Crystal record: InPd2Ga (Cmcm)

This crystal was derived from MgPd2Ga (Cmcm) by replacing Mg by In.

Method
r2SCAN: meta-GGA DFT, gave the structure
HSE06: hybrid DFT, relaxed for itself
PBEsol: plane-wave DFT, relaxed for itself
PET-OMat-S: machine-learned potential, relaxed for itself

Computing times, on virtual CPUs of a shared AMD EPYC server
Method | k-points | One run
r2SCAN | 8×8×9 | 2 min on 1 CPU
PBEsol | 8×8×9 | 73 s on 1 CPU
r2SCAN+SOC | 8×8×9 | 80 s on 4 CPUs
HSE06 | 7×7×7 | 67 s on 8 CPUs
HSEsol | 7×7×7 | 62 s on 8 CPUs
PET-OMat-S | n/a | under 1 s on 1 CPU
One run is the wall time to compute the 8-atom cell from scratch, at fixed geometry with those k-points, plus any analysis of its bands, orbitals and charges, which differs between methods.

A machine-learned potential finds that this structure, once disturbed, distorts and gains at least 9 meV per atom. HSE06 tends to make a metal's bands too wide and its moments too large, so a GGA is often nearer to measurement. The density of states is a broadened average over interpolated bands, and can be 20% or more from the value at the Fermi level itself.

Structure
Orthorhombic, Cmcm (No. 63), with a = 6.866 Å, b = 8.811 Å, c = 4.260 Å
In 4c (0, 0.118, 3/4)
Ga 4c (0, 0.366, 1/4)
Pd 8g (0.284, 0.120, 1/4)

Properties
Method | Formation energy (eV/atom) | Volume per atom (Å³) | Density of states at E_F (states/eV per atom) | Highest phonon at Γ (cm⁻¹)
r2SCAN | −0.548 | 16.11 | 0.31 | n/a
HSE06 | −0.710 | 16.13 | 0.24 | n/a
PBEsol | −0.548 | 15.83 | 0.35 | 213
PET-OMat-S | −0.509 | 16.72 | n/a | 188

It has no band gap in r2SCAN. It has none in HSE06 or HSEsol either.

Stability
At 0 K, PET-OMat-S finds it unstable against strain.